Relaxed structures: Pb3SnSe4

In Pb3SnSe4, every Se atom was replaced by S or Te. Each began in the structure of Pb3SnSe4, and the atoms and the lattice relaxed within its symmetry.

Pb3SnSe4 (Cmmm), relaxed in SCAN (VASP):
{"group": "Cmmm", "cell": {"a": 8.652, "b": 12.232, "c": 4.324}, "sites": [["Pb", "2b", 0, 0.5, 0], ["Pb", "4f", 0.25, 0.25, 0.5], ["Se", "4h", 0.2453, 0, 0.5], ["Se", "4i", 0, 0.2475, 0], ["Sn", "2a", 0, 0, 0]]}

Pb3SnS4 (Cmmm), relaxed in r2SCAN (VASP):
{"group": "Cmmm", "cell": {"a": 8.398, "b": 11.873, "c": 4.198}, "sites": [["Pb", "2b", 0, 0.5, 0], ["Pb", "4f", 0.25, 0.25, 0.5], ["S", "4h", 0.2445, 0, 0.5], ["S", "4i", 0, 0.2472, 0], ["Sn", "2a", 0, 0, 0]]}

Pb3SnTe4 (Cmmm), relaxed in SCAN (VASP):
{"group": "Cmmm", "cell": {"a": 9.144, "b": 12.926, "c": 4.567}, "sites": [["Pb", "2b", 0, 0.5, 0], ["Pb", "4f", 0.25, 0.25, 0.5], ["Sn", "2a", 0, 0, 0], ["Te", "4h", 0.2451, 0, 0.5], ["Te", "4i", 0, 0.2475, 0]]}

Pb3SnS4 (Cmmm), held on the lattice of Pb3SnSe4, relaxed in r2SCAN (VASP):
{"group": "Cmmm", "cell": {"a": 8.69, "b": 12.283, "c": 4.342}, "sites": [["Pb", "2b", 0, 0.5, 0], ["Pb", "4f", 0.25, 0.25, 0.5], ["S", "4h", 0.2455, 0, 0.5], ["S", "4i", 0, 0.2477, 0], ["Sn", "2a", 0, 0, 0]]}

Pb3SnS4 (Cmmm), held on the lattice of Pb3SnSe4, relaxed in PBEsol (VASP):
{"group": "Cmmm", "cell": {"a": 8.584, "b": 12.127, "c": 4.285}, "sites": [["Pb", "2b", 0, 0.5, 0], ["Pb", "4f", 0.25, 0.25, 0.5], ["S", "4h", 0.2452, 0, 0.5], ["S", "4i", 0, 0.2475, 0], ["Sn", "2a", 0, 0, 0]]}
